Relaxed structures: YCuZnAl2

One point defect at a time was put into YCuZnAl2: Zn vacancy; Al-on-Y antisite; Y interstitial. The perfect cell has 25 atoms. Its lattice was held, and the atoms relaxed.

YCuZnAl2 (I4mm), relaxed in PBEsol (VASP):
{"group": "I4mm", "cell": {"a": 4.042, "c": 10.625}, "sites": [["Al", "4b", 0, 0.5, 0.2551], ["Cu", "2a", 0, 0, 0.3837], ["Y", "2a", 0, 0, 0.0018], ["Zn", "2a", 0, 0, 0.6052]]}

A neutral Zn vacancy in YCuZnAl2 (I4mm), 25-atom cell, relaxed in r2SCAN (VASP):
{"group": "I4", "cell": {"a": 9.09, "c": 10.652}, "sites": [["Al", "4b", 0, 0.5, 0.0557], ["Al", "8c", 0.097, 0.8059, 0.5496], ["Al", "8c", 0.0985, 0.8019, 0.0592], ["Cu", "2a", 0, 0, 0.1956], ["Cu", "8c", 0.0991, 0.2962, 0.6819], ["Y", "2a", 0, 0, 0.8007], ["Y", "8c", 0.0981, 0.3025, 0.3004], ["Zn", "8c", 0.1025, 0.2988, 0.9068]]}

A neutral Zn vacancy in YCuZnAl2 (I4mm), 25-atom cell, relaxed in PBEsol (VASP):
{"group": "I4", "cell": {"a": 9.037, "c": 10.625}, "sites": [["Al", "4b", 0, 0.5, 0.055], ["Al", "8c", 0.0971, 0.8063, 0.5477], ["Al", "8c", 0.098, 0.8032, 0.0603], ["Cu", "2a", 0, 0, 0.2038], ["Cu", "8c", 0.0988, 0.2958, 0.682], ["Y", "2a", 0, 0, 0.7994], ["Y", "8c", 0.0978, 0.3032, 0.3006], ["Zn", "8c", 0.1021, 0.2977, 0.9059]]}

A neutral Al-on-Y antisite in YCuZnAl2 (I4mm), 25-atom cell, relaxed in r2SCAN (VASP):
{"group": "I4", "cell": {"a": 9.09, "c": 10.652}, "sites": [["Al", "2a", 0, 0, 0.9385], ["Al", "4b", 0, 0.5, 0.259], ["Al", "8c", 0.1028, 0.7982, 0.2659], ["Al", "8c", 0.1039, 0.7973, 0.7486], ["Cu", "2a", 0, 0, 0.3869], ["Cu", "8c", 0.0923, 0.2904, 0.8858], ["Y", "8c", 0.1, 0.3013, 0.5053], ["Zn", "2a", 0, 0, 0.6061], ["Zn", "8c", 0.0923, 0.2897, 0.1083]]}

A neutral Al-on-Y antisite in YCuZnAl2 (I4mm), 25-atom cell, relaxed in PBEsol (VASP):
{"group": "I4", "cell": {"a": 9.037, "c": 10.625}, "sites": [["Al", "2a", 0, 0, 0.9541], ["Al", "4b", 0, 0.5, 0.2578], ["Al", "8c", 0.1026, 0.7985, 0.2654], ["Al", "8c", 0.1039, 0.7978, 0.7481], ["Cu", "2a", 0, 0, 0.3874], ["Cu", "8c", 0.0922, 0.2909, 0.8855], ["Y", "8c", 0.1, 0.301, 0.5047], ["Zn", "2a", 0, 0, 0.6052], ["Zn", "8c", 0.0924, 0.2895, 0.1069]]}

A neutral Y interstitial in YCuZnAl2 (I4mm), 25-atom cell, relaxed in r2SCAN (VASP):
26
Lattice="2.0325 -6.0976 5.326 -2.0325 6.0976 5.326 -6.0976 -2.0325 -5.326" pbc="T T T"
Al -6.103 0.185 -2.685
Al -4.27 -2.04 -2.382
Cu -2.296 -2.219 -1.048
Y -3.498 -5.032 -0.652
Y 0.005 -0.044 0.115
Y -4.239 0.2 0.052
Y -4.718 -3.011 0.706
Zn -2.156 -1.88 1.287
Zn -6.118 2.058 1.287
Al -6.3 -0.37 2.354
Al -1.955 0.256 2.403
Al -3.876 2.085 2.594
Al -2.165 -4.034 2.668
Al -0.049 -1.887 2.805
Al -4.084 -1.49 3.078
Al -0.214 -6.184 3.178
Cu -0.05 -3.994 3.965
Cu -4.225 -3.872 4.024
Cu -0.314 0.256 4.115
Cu -2.994 0.136 4.45
Y -2.105 -2.336 5.253
Y -2.141 2.468 5.426
Zn 0.149 -3.79 6.309
Zn -1.199 -0.029 6.299
Zn -3.889 -0.147 6.63
Al -0.302 -1.872 8.177

A neutral Y interstitial in YCuZnAl2 (I4mm), 25-atom cell, relaxed in PBEsol (VASP):
26
Lattice="2.0208 -6.0625 5.3123 -2.0208 6.0625 5.3123 -6.0625 -2.0208 -5.3123" pbc="T T T"
Al -6.061 0.187 -2.679
Al -4.251 -2.033 -2.374
Cu -2.288 -2.243 -1.041
Y -3.471 -5.017 -0.613
Y 0.003 -0.043 0.111
Y -4.22 0.201 0.053
Y -4.697 -2.98 0.678
Zn -2.148 -1.866 1.268
Zn -6.093 2.06 1.261
Al -6.259 -0.335 2.346
Al -1.941 0.261 2.373
Al -2.142 -4.005 2.65
Al -3.873 2.057 2.583
Al -0.06 -1.877 2.798
Al -4.065 -1.494 3.072
Al -0.213 -6.161 3.205
Cu -0.043 -3.969 3.963
Cu -4.194 -3.851 4.023
Cu -0.323 0.265 4.117
Cu -2.959 0.135 4.435
Y -2.092 -2.327 5.242
Y -2.12 2.459 5.4
Zn 0.152 -3.745 6.291
Zn -1.205 -0.028 6.302
Zn -3.854 -0.166 6.612
Al -0.292 -1.862 8.152
